Relaxed structures from a DFT study of interstitial Cu in GaP (F-43m)

They can include metastable forms and reference structures, such as a clean host or a free molecule. Learned potentials proposed many of the starting structures, and made any amorphous part.

A periodic cell (CuGa27P27, charge +1), relaxed in HSE06:
55
Lattice="-8.178 0 8.178 0 8.178 8.178 -8.178 8.178 0" pbc="T T T"
Ga -0.014 0.009 0.018
Ga -2.671 2.665 0.034
Ga -5.433 5.441 0.054
Ga -2.685 0.011 2.688
Ga -5.437 2.72 2.722
Ga -0.027 2.669 2.678
Ga -8.16 5.441 2.723
Ga -2.72 5.436 2.723
Ga -5.441 8.161 2.725
P -4.079 4.079 4.083
P -6.8 6.799 4.082
P -9.53 9.521 4.093
Ga -5.441 0.051 5.441
Ga -8.163 2.72 5.445
Ga -2.719 2.72 5.439
Ga -10.834 5.443 5.45
Ga -5.441 5.439 5.444
Ga -0.05 5.443 5.435
Ga -8.157 8.16 5.442
Ga -2.723 8.162 5.444
Ga -5.441 10.839 5.444
P -6.803 4.076 6.805
P -9.521 6.816 6.82
P -4.079 6.8 6.804
P -12.245 9.539 6.816
P -6.813 9.526 6.816
P -9.536 12.248 6.811
Ga -5.443 2.72 8.164
Ga -8.161 5.439 8.161
Ga -2.72 5.442 8.163
Ga -10.889 8.176 8.174
Ga -5.44 8.161 8.159
Ga -8.169 10.897 8.171
P -9.527 4.088 9.533
P -12.241 6.814 9.543
P -6.818 6.817 9.522
P -14.969 9.52 9.53
P -9.532 9.539 9.533
P -4.089 9.52 9.535
P -12.251 12.249 9.524
P -6.808 12.246 9.54
P -9.528 14.966 9.532
Ga -5.449 5.445 10.834
Ga -8.173 8.177 10.889
Ga -10.893 10.898 10.893
P -9.54 6.816 12.244
P -6.814 9.54 12.246
P -15.012 12.233 12.228
P -12.245 14.999 12.246
P -12.247 9.525 12.251
P -9.523 12.248 12.253
Cu -13.605 13.554 13.63
P -9.524 9.52 14.973
P -12.221 12.228 15.021
P -14.991 14.994 14.994

A periodic cell (CuGa27P27, net moment 1 μB), relaxed in HSE06:
55
Lattice="-8.178 0 8.178 0 8.178 8.178 -8.178 8.178 0" pbc="T T T"
Ga -5.414 2.75 2.724
Ga -8.14 5.475 2.726
Ga -10.867 8.2 2.731
P -4.057 4.104 4.098
P -6.785 6.835 4.098
P -9.501 9.561 4.094
Ga -10.864 5.465 5.45
Ga -8.141 2.751 5.453
Ga -5.416 5.479 5.456
Ga -13.59 8.201 5.451
Ga -8.136 8.205 5.461
Ga -10.859 10.928 5.454
Ga -5.454 10.942 5.5
P -6.773 4.108 6.816
P -9.499 6.83 6.809
P -4.056 6.831 6.828
P -12.231 9.569 6.808
P -6.777 9.57 6.821
P -9.506 12.281 6.827
Ga -10.868 8.198 8.142
Ga -10.872 2.751 8.182
Ga -8.135 5.476 8.174
Ga -16.321 8.202 8.185
Ga -5.417 8.206 8.176
Ga -13.59 10.925 8.179
Ga -8.101 10.932 8.153
Ga -10.864 13.648 8.182
P -9.495 4.106 9.537
P -12.253 6.818 9.515
P -6.764 6.83 9.534
P -14.965 9.574 9.541
P -9.496 9.571 9.534
P -4.051 9.561 9.545
P -12.23 12.286 9.54
P -6.782 12.284 9.549
P -9.505 15.016 9.545
Ga -10.864 5.428 10.908
Ga -13.635 8.204 10.905
Cu -10.889 8.17 10.944
Ga -8.095 8.196 10.904
Ga -16.319 10.93 10.914
Ga -10.87 10.932 10.903
Ga -13.588 13.648 10.906
P -9.467 6.813 12.301
P -12.248 9.581 12.287
P -6.77 9.57 12.273
P -14.947 12.287 12.267
P -9.498 12.285 12.263
P -12.227 15.009 12.271
Ga -10.866 8.2 13.677
Ga -16.281 13.605 13.673
P -9.499 9.572 15.005
P -12.226 12.288 14.994
P -14.953 15.028 14.999
Ga -13.627 13.607 16.332

A periodic cell (CuGa27P27, charge -1), relaxed in HSE06:
55
Lattice="-8.178 0 8.178 0 8.178 8.178 -8.178 8.178 0" pbc="T T T"
Ga -2.719 0.043 2.714
Ga -5.454 2.734 2.719
Ga -8.153 5.472 2.709
P -4.087 4.099 4.086
P -6.812 6.844 4.085
P -9.531 9.555 4.081
Ga -5.444 0.042 5.443
Ga -8.185 2.765 5.42
Ga -5.449 5.475 5.445
Ga -8.227 8.146 5.443
Ga -2.724 2.73 5.451
Ga -0.008 5.459 5.452
Ga -5.62 10.744 5.614
P -6.813 4.102 6.803
P -9.544 6.781 6.822
P -4.09 6.85 6.804
P -12.265 9.552 6.822
P -9.531 12.275 6.806
P -6.928 9.408 6.942
Ga -2.714 5.47 8.135
Ga -8.175 0.027 8.169
Ga -5.429 2.761 8.167
Ga -8.165 5.438 8.198
Ga -13.637 5.475 8.173
Ga -5.441 8.123 8.245
Ga -10.903 8.165 8.153
Ga -8.198 10.908 8.195
P -9.55 4.088 9.544
P -12.266 6.834 9.539
P -9.482 9.47 9.497
P -14.986 9.575 9.533
P -4.084 9.56 9.522
P -12.208 12.276 9.485
P -6.809 12.281 9.528
P -9.537 15.012 9.526
P -6.777 6.74 9.604
Ga -10.836 10.856 10.813
Ga -8.169 2.752 10.921
Ga -10.903 5.471 10.903
Ga -8.138 8.148 10.91
Ga -13.626 8.207 10.898
Ga -13.53 13.574 10.971
P -9.526 12.288 12.215
P -9.54 6.834 12.267
P -12.273 9.581 12.261
P -6.823 9.558 12.266
P -15.01 12.246 12.329
P -12.247 15.089 12.267
Cu -12.325 11.98 12.431
Ga -10.912 8.209 13.612
Ga -10.919 13.648 13.594
P -9.54 9.569 14.976
P -12.316 12.268 14.988
P -14.995 15.019 14.981
Ga -10.921 10.932 16.332

A periodic cell (CuGa27P27, charge +1), relaxed in DD-RSH-CAM:
55
Lattice="-8.178 0 8.178 0 8.178 8.178 -8.178 8.178 0" pbc="T T T"
Ga -0.015 0.01 0.02
Ga -2.669 2.664 0.035
Ga -5.432 5.441 0.055
Ga -2.683 0.012 2.687
Ga -5.436 2.72 2.722
Ga -0.028 2.667 2.676
Ga -8.16 5.441 2.723
Ga -2.721 5.436 2.724
Ga -5.441 8.16 2.726
P -4.079 4.079 4.083
P -6.8 6.799 4.082
P -9.53 9.521 4.094
Ga -5.441 0.052 5.441
Ga -8.162 2.72 5.445
Ga -2.719 2.72 5.439
Ga -5.441 5.439 5.444
Ga -0.052 5.444 5.434
Ga -8.157 8.159 5.442
Ga -2.723 8.161 5.444
Ga -5.441 10.837 5.444
Ga -10.832 5.443 5.45
P -6.802 4.077 6.805
P -9.52 6.817 6.82
P -4.079 6.8 6.804
P -12.245 9.54 6.816
P -6.813 9.525 6.816
P -9.537 12.248 6.811
Ga -5.444 2.72 8.164
Ga -8.16 5.438 8.161
Ga -2.72 5.442 8.163
Ga -10.889 8.176 8.174
Ga -5.44 8.161 8.159
Ga -8.169 10.897 8.171
P -9.527 4.089 9.533
P -12.24 6.815 9.544
P -6.819 6.818 9.52
P -14.968 9.521 9.53
P -9.532 9.54 9.532
P -4.09 9.52 9.535
P -12.251 12.25 9.524
P -6.808 12.247 9.541
P -9.528 14.965 9.532
Ga -5.45 5.445 10.833
Ga -8.174 8.177 10.889
Ga -10.893 10.898 10.893
P -9.541 6.817 12.243
P -12.247 9.525 12.25
P -6.815 9.541 12.246
P -15.016 12.229 12.224
P -12.241 15.002 12.242
P -9.522 12.248 12.253
Cu -13.605 13.556 13.629
P -9.524 9.52 14.972
P -12.217 12.224 15.024
P -14.995 14.998 14.998

A periodic cell (CuGa27P27, net moment 1 μB), relaxed in DD-RSH-CAM:
55
Lattice="-8.178 0 8.178 0 8.178 8.178 -8.178 8.178 0" pbc="T T T"
Ga -5.414 2.748 2.724
Ga -8.142 5.476 2.729
Ga -10.867 8.2 2.731
P -4.057 4.103 4.099
P -6.784 6.835 4.099
P -9.501 9.559 4.094
Ga -10.863 5.467 5.449
Ga -13.588 8.2 5.449
Ga -8.139 2.751 5.454
Ga -5.417 5.478 5.458
Ga -8.136 8.202 5.461
Ga -10.859 10.926 5.454
Ga -5.459 10.947 5.504
Ga -8.096 13.599 5.502
P -6.773 4.109 6.817
P -9.498 6.83 6.81
P -4.057 6.831 6.827
P -12.232 9.571 6.807
P -6.777 9.566 6.821
P -9.511 12.282 6.83
Ga -10.869 8.198 8.138
Ga -8.095 10.938 8.148
Ga -5.457 13.602 8.147
Ga -10.872 2.749 8.183
Ga -8.134 5.475 8.174
Ga -16.323 8.201 8.187
Ga -5.417 8.203 8.177
Ga -13.591 10.925 8.178
Ga -10.866 13.65 8.183
P -9.494 4.106 9.537
P -12.258 6.812 9.512
P -6.765 6.829 9.533
P -14.966 9.576 9.539
P -9.489 9.576 9.528
P -4.051 9.56 9.544
P -12.231 12.288 9.538
P -9.506 15.016 9.546
P -6.784 12.286 9.554
Ga -10.864 5.422 10.908
Ga -13.64 8.204 10.904
Cu -10.888 8.172 10.943
Ga -8.09 8.194 10.904
Ga -16.319 10.928 10.915
Ga -10.87 10.937 10.901
Ga -13.587 13.649 10.904
P -9.464 6.807 12.306
P -12.253 9.587 12.292
P -6.77 9.571 12.274
P -14.946 12.289 12.261
P -9.498 12.285 12.264
P -12.226 15.01 12.27
Ga -10.866 8.2 13.682
P -9.498 9.573 15.006
P -12.221 12.29 14.993
P -14.953 15.034 14.999

A periodic cell (CuGa27P27, charge -1), relaxed in DD-RSH-CAM:
55
Lattice="-8.178 0 8.178 0 8.178 8.178 -8.178 8.178 0" pbc="T T T"
Ga -2.722 0.031 2.715
Ga -5.448 2.736 2.722
Ga -8.161 5.469 2.711
P -4.088 4.108 4.088
P -6.813 6.841 4.081
P -9.532 9.55 4.083
Ga -5.446 0.032 5.444
Ga -2.727 2.73 5.446
Ga -10.891 5.492 5.447
Ga -5.452 5.475 5.447
Ga -8.216 8.148 5.436
Ga -5.61 10.737 5.611
P -6.815 4.098 6.807
P -9.531 6.797 6.835
P -4.089 6.845 6.803
P -12.263 9.55 6.819
P -9.536 12.277 6.801
P -6.927 9.414 6.944
Ga -2.719 5.466 8.14
Ga -8.178 0.029 8.169
Ga -5.429 2.752 8.169
Ga -8.162 5.432 8.197
Ga -13.636 5.475 8.172
Ga -5.432 8.123 8.236
Ga -10.912 8.166 8.158
Ga -8.195 10.919 8.191
P -9.546 4.087 9.54
P -12.268 6.832 9.54
P -9.471 9.469 9.488
P -14.987 9.575 9.537
P -4.088 9.556 9.526
P -12.216 12.276 9.501
P -6.808 12.284 9.534
P -9.535 15.011 9.521
P -6.791 6.759 9.591
Ga -10.827 10.833 10.802
Ga -10.904 5.468 10.902
Ga -8.144 8.148 10.92
Ga -13.623 8.204 10.899
Ga -16.35 10.924 10.922
Ga -13.566 13.603 10.942
P -9.536 12.281 12.22
P -9.544 6.831 12.268
P -12.271 9.583 12.258
P -6.82 9.557 12.263
P -15.002 12.246 12.327
P -12.248 15.071 12.27
Cu -12.315 12.016 12.419
Ga -8.185 5.459 13.628
Ga -10.916 8.204 13.611
Ga -8.183 10.933 13.601
P -9.547 9.572 14.974
P -12.31 12.271 14.985
P -15 15.018 14.985
Ga -10.924 10.925 16.336

A periodic cell (CuGa27P27, charge +1), relaxed in HSE06:
55
Lattice="-8.178 0 8.178 0 8.178 8.178 -8.178 8.178 0" pbc="T T T"
Ga -2.728 5.382 2.735
Ga -5.522 8.175 2.733
Ga -8.195 10.887 2.739
P -4.103 4.071 4.107
P -6.832 6.799 4.106
P -9.551 9.529 4.102
Ga -5.463 5.441 5.458
Ga -8.192 8.169 5.458
Ga -2.734 8.167 5.517
Ga -10.911 10.889 5.458
Ga -5.5 10.931 5.509
Ga -8.144 13.575 5.513
P -6.823 4.08 6.817
P -9.54 6.793 6.817
P -4.105 6.795 6.831
P -12.287 9.54 6.816
P -6.826 9.517 6.836
P -9.561 12.25 6.836
Ga -10.915 8.167 8.127
Ga -5.467 2.721 8.179
Ga -8.182 5.437 8.18
Ga -5.452 8.167 8.195
Ga -8.16 10.918 8.169
Ga -2.735 10.883 8.196
Ga -10.912 13.627 8.194
Ga -5.49 13.589 8.167
Ga -8.197 16.344 8.195
P -9.536 4.069 9.54
P -12.288 6.793 9.535
P -6.813 6.789 9.542
P -15.012 9.544 9.539
P -9.54 9.539 9.54
P -12.29 12.266 9.54
P -4.096 9.526 9.557
P -6.823 12.254 9.568
P -9.552 14.983 9.556
Ga -8.124 8.159 10.915
Ga -5.455 10.886 10.915
Ga -10.921 10.954 10.912
Ga -13.632 13.624 10.919
Ga -8.193 13.624 10.914
Ga -10.912 16.345 10.917
Cu -10.904 8.153 10.98
P -9.513 6.769 12.306
P -6.816 9.534 12.287
P -12.306 9.56 12.301
P -15.001 12.253 12.268
P -9.545 12.262 12.286
P -12.273 14.983 12.277
Ga -8.185 10.895 13.637
Ga -10.916 13.623 13.636
Ga -13.634 16.341 13.636
P -9.54 9.539 15.008
P -12.263 12.256 15.013
P -14.999 14.993 15.014
